Relaxed structures: Ba3GeO

Films of Ba3GeO with (100) faces were cut to different thicknesses. Each has the bulk's composition, and bare surfaces. The in-plane lattice was held at the bulk's, and all atoms relaxed.

Ba3GeO (Pnma), relaxed in r2SCAN+rVV10:
{"group": "Pnma", "cell": {"a": 7.587, "b": 10.703, "c": 7.511}, "sites": [["Ba", "4c", 0.0156, 0.25, 0.0741], ["Ba", "8d", 0.2166, 0.0385, 0.7155], ["Ge", "4c", 0.0308, 0.75, 0.4898], ["O", "4a", 0, 0, 0]]}

The (100) surface of Ba3GeO (Pnma), 3.8 Å film, relaxed in r2SCAN:
10
Lattice="10.7682 0 0 0 7.5478 0 0 0 16.2508" pbc="T T F"
Ba 0.052 5.313 6.968
Ba 5.332 5.313 6.968
Ba 2.692 0.302 7.652
Ge 2.692 3.605 8.046
O 0 0 8.125
O 5.384 0 8.125
Ge 8.076 3.942 8.205
Ba 8.076 7.246 8.599
Ba 5.436 2.235 9.283
Ba 10.717 2.235 9.283

The (100) surface of Ba3GeO (Pnma), 3.8 Å film, relaxed in PBEsol:
10
Lattice="10.6205 0 0 0 7.4401 0 0 0 16.2508" pbc="T T F"
Ba 0.01 5.225 6.976
Ba 5.3 5.225 6.976
Ba 2.655 0.233 7.674
Ge 2.655 3.587 7.978
O 0 0 8.125
O 5.31 0 8.125
Ge 7.965 3.853 8.273
Ba 7.965 7.207 8.577
Ba 5.32 2.215 9.274
Ba 10.611 2.215 9.274

The (100) surface of Ba3GeO (Pnma), 3.8 Å film, relaxed in r2SCAN+rVV10:
10
Lattice="10.7027 0 0 0 7.5118 0 0 0 16.2508" pbc="T T F"
Ba 0.027 5.278 6.952
Ba 5.325 5.278 6.952
Ba 2.676 0.26 7.671
Ge 2.676 3.617 8.012
O 0 0 8.125
O 5.351 0 8.125
Ge 8.027 3.894 8.239
Ba 8.027 7.252 8.58
Ba 5.378 2.234 9.299
Ba 10.676 2.234 9.299

The (100) surface of Ba3GeO (Pnma), 7.5 Å film, relaxed in r2SCAN:
20
Lattice="10.7682 0 0 0 7.5478 0 0 0 20.0215" pbc="T T F"
Ba 0 5.27 6.773
Ba 5.384 5.27 6.773
Ba 2.692 0.038 8.286
Ba 8.076 0.038 8.285
O 0 7.238 8.255
O 5.384 7.238 8.255
Ge 2.692 4.141 8.42
Ge 8.076 4.142 8.421
Ba 0 2.182 9.424
Ba 5.384 2.182 9.424
Ba 0 5.955 10.598
Ba 5.384 5.955 10.598
Ge 2.692 0.368 11.601
Ge 8.076 0.367 11.601
Ba 2.692 3.812 11.736
Ba 8.076 3.812 11.736
O 0 3.464 11.766
O 5.384 3.464 11.766
Ba 0 1.497 13.249
Ba 5.384 1.497 13.249

The (100) surface of Ba3GeO (Pnma), 7.5 Å film, relaxed in PBEsol:
20
Lattice="10.6205 0 0 0 7.4401 0 0 0 20.0215" pbc="T T F"
Ba 0 5.173 6.809
Ba 5.31 5.173 6.809
O 0 7.126 8.247
O 5.31 7.126 8.247
Ba 2.655 0.055 8.263
Ba 7.965 0.055 8.262
Ge 2.655 4.109 8.497
Ge 7.965 4.109 8.498
Ba 0 2.138 9.45
Ba 5.31 2.138 9.45
Ba 0 5.858 10.571
Ba 5.31 5.858 10.571
Ge 2.655 0.389 11.523
Ge 7.965 0.389 11.524
O 0 3.406 11.774
O 5.31 3.406 11.774
Ba 2.655 3.775 11.759
Ba 7.965 3.775 11.759
Ba 0 1.453 13.212
Ba 5.31 1.453 13.212

The (100) surface of Ba3GeO (Pnma), 7.5 Å film, relaxed in r2SCAN+rVV10:
20
Lattice="10.7027 0 0 0 7.5118 0 0 0 20.0215" pbc="T T F"
Ba 0 5.225 6.773
Ba 5.351 5.225 6.773
O 0 7.202 8.241
O 5.351 7.202 8.241
Ba 2.676 0.064 8.255
Ba 8.027 0.063 8.255
Ge 2.676 4.127 8.452
Ge 8.027 4.127 8.452
Ba 0 2.162 9.452
Ba 5.352 2.162 9.452
Ba 0 5.918 10.57
Ba 5.351 5.918 10.57
Ge 2.676 0.371 11.57
Ge 8.027 0.371 11.57
O 0 3.446 11.78
O 5.351 3.446 11.78
Ba 2.676 3.819 11.766
Ba 8.027 3.82 11.766
Ba 0 1.469 13.248
Ba 5.351 1.469 13.248

The (100) surface of Ba3GeO (Pnma), 11.3 Å film, relaxed in r2SCAN:
30
Lattice="10.7682 0 0 0 7.5478 0 0 0 23.7922" pbc="T T F"
Ba 0.093 5.239 6.713
Ba 5.291 5.239 6.713
Ba 2.692 0.493 7.858
O 0.133 7.324 8.129
O 5.251 7.324 8.129
Ge 8.076 4.078 8.233
Ba 8.076 7.409 8.258
Ge 2.692 3.928 8.398
Ba 5.619 2.198 9.56
Ba 10.533 2.198 9.56
Ba 0.401 5.956 10.386
Ba 4.983 5.956 10.386
Ge 8.076 0.086 11.541
Ba 8.076 4.258 11.816
O 0 3.774 11.896
O 5.384 3.774 11.896
Ba 2.692 3.29 11.976
Ge 2.692 7.462 12.251
Ba 5.785 1.592 13.406
Ba 10.367 1.592 13.406
Ba 0.235 5.35 14.232
Ba 5.149 5.35 14.232
Ge 8.076 3.62 15.394
Ba 2.692 0.139 15.535
Ge 2.692 3.47 15.559
O 5.517 0.224 15.663
O 10.635 0.224 15.663
Ba 8.076 7.055 15.934
Ba 5.477 2.308 17.079
Ba 10.675 2.308 17.079

The (100) surface of Ba3GeO (Pnma), 11.3 Å film, relaxed in PBEsol:
30
Lattice="10.6205 0 0 0 7.4401 0 0 0 23.7922" pbc="T T F"
Ba 0.103 5.161 6.771
Ba 5.207 5.161 6.771
Ba 2.655 0.508 7.868
O 0.136 7.217 8.152
O 5.174 7.217 8.152
Ge 7.965 4.04 8.311
Ba 7.965 7.323 8.264
Ge 2.655 3.876 8.467
Ba 5.55 2.169 9.61
Ba 10.38 2.169 9.61
Ba 0.404 5.875 10.394
Ba 4.907 5.875 10.394
Ge 7.965 0.114 11.509
Ba 7.965 4.219 11.818
O 0 3.72 11.896
O 5.31 3.72 11.896
Ba 2.655 3.221 11.975
Ge 2.655 7.326 12.283
Ba 5.714 1.565 13.399
Ba 10.217 1.565 13.399
Ba 0.24 5.271 14.183
Ba 5.07 5.271 14.183
Ge 7.965 3.564 15.325
Ba 2.655 0.117 15.528
Ge 2.655 3.4 15.481
O 5.446 0.223 15.64
O 10.484 0.223 15.64
Ba 7.965 6.932 15.924
Ba 5.413 2.279 17.021
Ba 10.517 2.279 17.021

The (100) surface of Ba3GeO (Pnma), 11.3 Å film, relaxed in r2SCAN+rVV10:
30
Lattice="10.7027 0 0 0 7.5118 0 0 0 23.7922" pbc="T T F"
Ba 0.087 5.201 6.729
Ba 5.264 5.201 6.729
Ba 2.676 0.493 7.858
O 0.127 7.291 8.139
O 5.225 7.291 8.139
Ge 8.027 4.063 8.273
Ba 8.027 7.401 8.251
Ge 2.676 3.912 8.426
Ba 5.576 2.178 9.591
Ba 10.478 2.178 9.591
Ba 0.394 5.927 10.382
Ba 4.957 5.927 10.382
Ge 8.027 0.089 11.543
Ba 8.027 4.235 11.81
O 0 3.756 11.896
O 5.351 3.756 11.896
Ba 2.676 3.277 11.983
Ge 2.676 7.423 12.249
Ba 5.745 1.585 13.41
Ba 10.309 1.585 13.41
Ba 0.225 5.334 14.201
Ba 5.126 5.334 14.201
Ge 8.027 3.6 15.366
Ba 2.676 0.11 15.541
Ge 2.676 3.449 15.519
O 5.478 0.22 15.653
O 10.576 0.22 15.653
Ba 8.027 7.018 15.934
Ba 5.439 2.311 17.064
Ba 10.616 2.311 17.064

The (100) surface of Ba3GeO (Pnma), 15.1 Å film, relaxed in r2SCAN:
40
Lattice="10.7682 0 0 0 7.5478 0 0 0 27.5629" pbc="T T F"
Ba 0.097 5.214 6.693
Ba 5.288 5.214 6.693
Ba 2.692 0.479 7.876
O 0.121 7.294 8.111
O 5.263 7.294 8.111
Ge 8.076 4.096 8.237
Ba 8.076 7.409 8.204
Ge 2.692 3.926 8.387
Ba 5.657 2.182 9.574
Ba 10.495 2.182 9.574
Ba 0.369 5.961 10.352
Ba 5.016 5.961 10.352
Ge 8.076 0.158 11.558
Ba 2.692 3.25 11.8
O 0.005 3.691 11.848
O 5.38 3.691 11.848
Ba 8.076 4.267 11.868
Ge 2.692 7.529 12.17
Ba 5.785 1.614 13.456
Ba 10.367 1.614 13.456
Ba 0.401 5.388 14.107
Ba 4.983 5.388 14.107
Ge 8.076 3.755 15.393
Ba 2.692 0.493 15.694
O 5.389 7.465 15.715
O 10.764 7.465 15.715
Ba 8.076 7.024 15.763
Ge 2.692 3.932 16.005
Ba 5.753 2.187 17.21
Ba 10.4 2.187 17.21
Ba 0.273 5.956 17.989
Ba 5.111 5.956 17.989
Ge 8.076 0.152 19.176
Ge 2.692 0.322 19.326
Ba 2.692 3.635 19.358
O 5.505 3.52 19.452
O 10.647 3.52 19.452
Ba 8.076 4.253 19.687
Ba 5.481 1.44 20.87
Ba 10.672 1.44 20.87

The (100) surface of Ba3GeO (Pnma), 15.1 Å film, relaxed in PBEsol:
40
Lattice="10.6205 0 0 0 7.4401 0 0 0 27.5629" pbc="T T F"
Ba 0.101 5.138 6.779
Ba 5.209 5.138 6.779
Ba 2.655 0.473 7.946
O 0.118 7.182 8.166
O 5.192 7.182 8.166
Ba 7.965 7.324 8.258
Ge 7.965 4.065 8.357
Ge 2.655 3.883 8.488
Ba 5.575 2.15 9.641
Ba 10.356 2.15 9.641
Ba 0.357 5.872 10.397
Ba 4.954 5.872 10.397
Ge 7.965 0.174 11.575
Ba 2.655 3.199 11.837
O 0 3.626 11.87
O 5.31 3.626 11.87
Ba 7.965 4.206 11.897
Ge 2.655 7.416 12.195
Ba 5.706 1.582 13.466
Ba 10.225 1.582 13.466
Ba 0.396 5.302 14.097
Ba 4.915 5.302 14.097
Ge 7.965 3.696 15.368
Ba 2.655 0.485 15.666
Ba 7.965 6.919 15.726
O 0 7.346 15.693
O 5.31 7.346 15.693
Ge 2.655 3.894 15.988
Ba 5.667 2.152 17.166
Ba 10.264 2.152 17.166
Ba 0.265 5.871 17.922
Ba 5.045 5.871 17.922
Ge 7.965 0.163 19.075
Ge 2.655 0.345 19.206
Ba 2.655 3.604 19.305
O 5.428 3.462 19.397
O 10.502 3.462 19.397
Ba 7.965 4.193 19.617
Ba 5.411 1.418 20.784
Ba 10.52 1.418 20.784

The (100) surface of Ba3GeO (Pnma), 15.1 Å film, relaxed in r2SCAN+rVV10:
40
Lattice="10.7027 0 0 0 7.5118 0 0 0 27.5629" pbc="T T F"
Ba 0.089 5.18 6.723
Ba 5.262 5.18 6.723
Ba 2.676 0.475 7.907
O 0.113 7.262 8.14
O 5.239 7.262 8.14
Ba 8.027 7.4 8.233
Ge 8.027 4.081 8.298
Ge 2.676 3.915 8.433
Ba 5.606 2.163 9.613
Ba 10.448 2.163 9.613
Ba 0.358 5.928 10.37
Ba 4.994 5.928 10.37
Ge 8.027 0.15 11.594
Ba 2.676 3.245 11.84
O 0.004 3.673 11.865
O 5.348 3.673 11.865
Ba 8.027 4.234 11.879
Ge 2.676 7.498 12.169
Ba 5.741 1.609 13.474
Ba 10.313 1.609 13.474
Ba 0.39 5.365 14.089
Ba 4.962 5.365 14.089
Ge 8.027 3.742 15.394
Ba 2.676 0.479 15.684
Ba 8.027 7.001 15.723
O 5.355 7.429 15.698
O 10.699 7.429 15.698
Ge 2.676 3.906 15.969
Ba 5.709 2.172 17.193
Ba 10.345 2.172 17.193
Ba 0.254 5.919 17.95
Ba 5.097 5.919 17.95
Ge 8.027 0.159 19.13
Ge 2.676 0.325 19.265
Ba 2.676 3.645 19.329
O 5.464 3.506 19.423
O 10.59 3.506 19.423
Ba 8.027 4.231 19.656
Ba 5.44 1.424 20.84
Ba 10.614 1.424 20.84
